Relaxed structures: Ba3SnS4

One point defect at a time was put into Ba3SnS4: S vacancy (next to 6 Ba); S vacancy (next to 5 Ba and 1 Sn). The perfect cell has 32 atoms. Its lattice was held, and the atoms relaxed.

A neutral S vacancy (next to 6 Ba) in Ba3SnS4 (Pmm2), 32-atom cell, spin-polarized, relaxed in r2SCAN:
{"group": "Amm2", "cell": {"a": 12.389, "b": 17.765, "c": 9.132}, "sites": [["Ba", "4c", 0.2658, 0, 0.6322], ["Ba", "4c", 0.2834, 0, 0.1326], ["Ba", "4d", 0, 0.1273, 0.3866], ["Ba", "4d", 0, 0.1275, 0.8732], ["Ba", "8f", 0.2664, 0.2497, 0.1307], ["S", "2a", 0, 0, 0.6293], ["S", "2b", 0.5, 0, 0.5151], ["S", "2b", 0.5, 0, 0.9875], ["S", "4d", 0, 0.2489, 0.1291], ["S", "4e", 0.5, 0.2499, 0.0105], ["S", "8f", 0.254, 0.1244, 0.3802], ["S", "8f", 0.2542, 0.1245, 0.8828], ["Sn", "4e", 0.5, 0.1249, 0.358], ["Sn", "4e", 0.5, 0.1283, 0.8444]]}

A neutral S vacancy (next to 6 Ba) in Ba3SnS4 (Pmm2), 32-atom cell, spin-polarized, relaxed in PBEsol:
{"group": "Amm2", "cell": {"a": 12.255, "b": 17.542, "c": 8.963}, "sites": [["Ba", "4c", 0.2635, 0, 0.6297], ["Ba", "4c", 0.2799, 0, 0.1302], ["Ba", "4d", 0, 0.1272, 0.384], ["Ba", "4d", 0, 0.1275, 0.8714], ["Ba", "8f", 0.2643, 0.2498, 0.1286], ["S", "2a", 0, 0, 0.627], ["S", "2b", 0.5, 0, 0.5258], ["S", "2b", 0.5, 0, 0.9983], ["S", "4d", 0, 0.2493, 0.1267], ["S", "4e", 0.5, 0.25, 0.0213], ["S", "8f", 0.2538, 0.1244, 0.3783], ["S", "8f", 0.2541, 0.1244, 0.8809], ["Sn", "4e", 0.5, 0.1251, 0.3596], ["Sn", "4e", 0.5, 0.1281, 0.8457]]}

A neutral S vacancy (next to 5 Ba and 1 Sn) in Ba3SnS4 (Pmm2), 32-atom cell, relaxed in r2SCAN:
31
Lattice="0 0 9.1318 8.8827 0 4.5659 0 12.3889 0" pbc="T T T"
S 0 9.097 0.039
S 0 3.109 0.111
Ba 0 12.381 0.055
S 2.218 0.002 2.328
Ba 2.295 3.276 2.275
Ba 2.137 9.038 2.399
Sn 0 5.513 4.296
Sn 4.369 6.394 4.294
Ba 0 0.084 4.611
S 4.466 9.129 4.614
S 0 9.522 4.637
Ba 4.435 12.37 4.62
S 4.367 3.101 4.663
S 2.124 6.206 5.732
S 6.552 6.18 5.727
Ba 6.587 3.276 6.841
Ba 2.184 9.162 6.824
S 6.665 0.002 6.894
S 2.211 0.067 6.895
Ba 6.746 9.038 6.965
Ba 2.295 3.376 7.052
Sn 0 6.328 8.943
Sn 4.513 6.394 8.86
S 4.516 3.101 9.229
S 4.417 9.129 9.18
Ba 4.448 12.37 9.186
S 2.331 6.18 10.293
S 6.759 6.206 10.298
Ba 6.698 9.162 11.39
S 6.671 0.067 11.461
Ba 6.588 3.376 11.618

A neutral S vacancy (next to 5 Ba and 1 Sn) in Ba3SnS4 (Pmm2), 32-atom cell, relaxed in PBEsol:
31
Lattice="0 0 8.9634 8.7709 0 4.4817 0 12.2552 0" pbc="T T T"
Ba 0 12.236 0.026
S 0 3.09 0.069
S 0 9.032 0.055
S 2.297 6.097 1.307
Ba 2.253 3.182 2.219
S 2.186 0.006 2.273
Ba 2.117 8.955 2.366
Sn 0 5.635 4.024
Sn 4.333 6.252 4.233
Ba 0 0.056 4.519
S 4.332 3.1 4.545
S 4.421 9.053 4.542
Ba 4.384 12.224 4.519
S 0 9.409 4.582
S 2.083 6.142 5.599
S 6.474 6.097 5.788
S 2.188 0.1 6.744
Ba 6.518 3.182 6.701
Ba 2.173 9.036 6.719
S 6.585 0.006 6.755
Ba 6.654 8.955 6.848
Ba 2.262 3.343 6.874
Sn 4.438 6.252 8.715
Sn 0 6.225 8.883
S 4.439 3.1 9.027
S 4.35 9.053 9.024
Ba 4.386 12.224 9.001
S 6.687 6.142 10.081
S 6.583 0.1 11.226
Ba 6.598 9.036 11.201
Ba 6.509 3.343 11.356
